Relaxed structures: NaCoCl3

In NaCoCl3, one Na atom in 6 was replaced by Ca, Mn or Pb. All runs used one cell of 30 atoms, in which the atoms and the lattice relaxed.

Ca substituting for Na in NaCoCl3 (Cmcm), 1 in 6, spin-polarized, relaxed in PBEsol (VASP):
{"group": "Amm2", "cell": {"a": 8.916, "b": 10.804, "c": 11.891}, "sites": [["Ca", "2a", 0, 0, 0.5821], ["Cl", "2a", 0, 0, 0.2661], ["Cl", "2b", 0.5, 0, 0.4062], ["Cl", "4c", 0.1958, 0, 0.9587], ["Cl", "4c", 0.2995, 0, 0.6973], ["Cl", "4d", 0, 0.1664, 0.759], ["Cl", "4e", 0.5, 0.1665, 0.9035], ["Cl", "8f", 0.1931, 0.1659, 0.4676], ["Cl", "8f", 0.3043, 0.1662, 0.206], ["Co", "4c", 0.2528, 0, 0.3338], ["Co", "8f", 0.254, 0.1665, 0.8317], ["Na", "2b", 0.5, 0, 0.083], ["Na", "4d", 0, 0.1596, 0.085], ["Na", "4e", 0.5, 0.1675, 0.5831]]}

Pb substituting for Na in NaCoCl3 (Cmcm), 1 in 6, spin-polarized, relaxed in PBEsol (VASP) (doubtful):
{"group": "Amm2", "cell": {"a": 8.96, "b": 10.833, "c": 12.0}, "sites": [["Cl", "2a", 0, 0, 0.2677], ["Cl", "2b", 0.5, 0, 0.4037], ["Cl", "4c", 0.1959, 0, 0.9583], ["Cl", "4c", 0.3022, 0, 0.7004], ["Cl", "4d", 0, 0.1718, 0.7652], ["Cl", "4e", 0.5, 0.165, 0.9026], ["Cl", "8f", 0.1999, 0.1692, 0.4644], ["Cl", "8f", 0.3042, 0.1666, 0.2055], ["Co", "4c", 0.2534, 0, 0.3322], ["Co", "8f", 0.2561, 0.1663, 0.8325], ["Na", "2b", 0.5, 0, 0.0833], ["Na", "4d", 0, 0.1596, 0.0854], ["Na", "4e", 0.5, 0.1685, 0.5803], ["Pb", "2a", 0, 0, 0.587]]}
